Crystal record: GdNi3Sn6 (Pmmn)

The starting structure is that of LaNi3In6 (Pmmn), with La replaced by Gd, and In replaced by Sn.

VASP relaxed the atoms and the lattice in PBE+U, with PBE PAW potentials (Ni_pv, Sn_d, Gd), a 520 eV cutoff, Gaussian smearing of 0.1 eV, U = 6 eV on Gd f and 7×3×2 k-points along the computed cell's own vectors. The spins are collinear and spin–orbit coupling is left out, so no moment has an orbital part. An atom's moment is the part within a sphere round it, so the atoms' moments needn't add up to the cell's. In a test, a search of spin orders like the one below ended with antiparallel spins for three in four known antiferromagnets, and with parallel ones for seven in eight ferromagnets.

Computing times, on virtual CPUs of a shared Intel Xeon server
Method | k-points | Work | Runs | Total CPU time
PBE+U (VASP) | 7×3×2 | 1 cell of 20 atoms, relaxed | 5 | 25 h
A total includes any relaxation, mostly from another method's geometry, and further runs for band edges, spin states, other properties or references, whose cells and meshes can differ.

The PBE+U formation energy is against the pure elements, each relaxed by the same method, and has no fitted corrections. In a test on known compounds, such values lay typically 0.05 eV per atom from measured enthalpies, and over 0.18 in one case of ten. It doesn't show whether the crystal is stable against other compounds.

The crystal is orthorhombic (Pmmn). Its 20-atom cell in JSON:
{"lattice_angstrom": [[4.1573, 0.0, 0.0], [0.0, 7.8795, 0.0], [0.0, 0.0, 12.795]], "species": ["Ni", "Ni", "Ni", "Ni", "Ni", "Ni", "Sn", "Sn", "Sn", "Sn", "Sn", "Sn", "Sn", "Sn", "Sn", "Sn", "Sn", "Sn", "Gd", "Gd"], "fractional": [[0.5, 0.0, 0.5542], [0.0, 0.5, 0.4458], [0.0, 0.317, 0.0612], [0.0, 0.683, 0.0612], [0.5, 0.183, 0.9388], [0.5, 0.817, 0.9388], [0.0, 0.7006, 0.8311], [0.0, 0.791, 0.584], [0.0, 0.5, 0.237], [0.5, 0.2006, 0.1689], [0.0, 0.0, 0.0064], [0.0, 0.2994, 0.8311], [0.5, 0.5, 0.9936], [0.5, 0.7994, 0.1689], [0.5, 0.291, 0.416], [0.0, 0.209, 0.584], [0.5, 0.709, 0.416], [0.5, 0.0, 0.763], [0.5, 0.5, 0.6619], [0.0, 0.0, 0.3381]]}

Spin moments in μB, in the same order of atoms:
PBE+U: 0.03 0.03 0.00 0.00 0.00 0.00 0.00 −0.01 −0.01 0.00 −0.01 0.00 −0.01 0.00 −0.01 −0.01 −0.01 −0.01 6.97 6.97

Property | Method and value
Net spin moment of the 20-atom cell | PBE+U gives 14.65 μB
Formation energy | PBE+U gives −0.237 eV/atom
Volume | PBE+U gives 20.96 Å³ per atom

In PBE+U the state given has parallel spins, and no gap or one of under 0.1 eV. Its spins started with sizes of 1.5 μB on Ni and 7 μB on Gd. The crystal was first relaxed from a start with the spin of Gd opposed to those of the 3d metals, and two other patterns of signs were then tried at that geometry. The first state is the one given. The nearest other had antiparallel spins that cancel, and lay 4 meV per atom of Gd above it. So small a difference leaves the true order open. The relaxation kept the symmetry of the atoms and their starting spins. Any distortions of under 0.02 Å were then averaged out.